Crystal record: Cd4Mg3ZnO8 (P1)

Cd4Mg3ZnO8 was built from CdZnO2 (Cm; itself made from ZnO by substitution) by replacing 75% of the Zn by Mg in an ordered pattern.

We optimised the atoms and lattice with plane-wave r2SCAN in VASP. We then ran the hybrid HSEsol (VASP) on the result. For comparison we relaxed it with PBEsol (GPAW).

Computing times, on virtual CPUs of a shared Intel Xeon server
Method | k-points | One run
r2SCAN (VASP) | 4×4×4 | not given
r2SCAN (GPAW) | 4×4×4 | 45 min on 8 CPUs
PBEsol (GPAW) | 4×4×4 | 4.6 min on 8 CPUs
mBJ (VASP) | 4×4×4 | not given
HSEsol (VASP) | 3×2×2 | not given
One run is the wall time to compute the 16-atom cell from scratch, at fixed geometry with those k-points, plus any analysis of its bands, orbitals and charges, which differs between methods.

The crystal is triclinic (P1). Its primitive cell in extended XYZ format, in Å:
16
Lattice="-5.6192 1.683 -0.0069 -0.0001 6.732 0.0002 1.0145 -3.3662 -5.8846" pbc="T T T"
O -3.942 0 -4.554
O -3.949 3.365 -4.541
O -1.45 5.048 -3.47
O -1.432 1.683 -3.474
O -4.771 5.039 -1.989
O -4.77 1.693 -1.992
O -2.143 6.735 -0.252
O -2.149 3.363 -0.254
Mg -1.987 0.003 -4.381
Mg -1.991 3.363 -4.385
Mg 0.473 1.684 -2.976
Zn 0.472 -1.684 -2.974
Cd -4.567 5.043 -5.828
Cd -4.574 1.689 -5.828
Cd -2.586 5.053 -1.584
Cd -2.586 1.679 -1.596

Band gap (eV): r2SCAN gives 1.20, HSEsol gives 2.12, PBEsol gives 0.71
Formation energy (eV/atom): r2SCAN gives −1.871, PBEsol gives −1.663
Volume per atom (Å³): r2SCAN gives 13.92, PBEsol gives 13.80
Harmonic-mean electron mass (m_e): r2SCAN gives 0.228, PBEsol gives 0.170

In r2SCAN the gap is direct in this ordered cell; the valence edge is mainly O p; the conduction edge is mainly Cd s and O s. mBJ in the program VASP disagrees on the harmonic-mean electron mass, giving 0.369 m_e.

At 0 K, the machine-learned potential MACE-MPA-0 finds no imaginary vibration at the zone centre.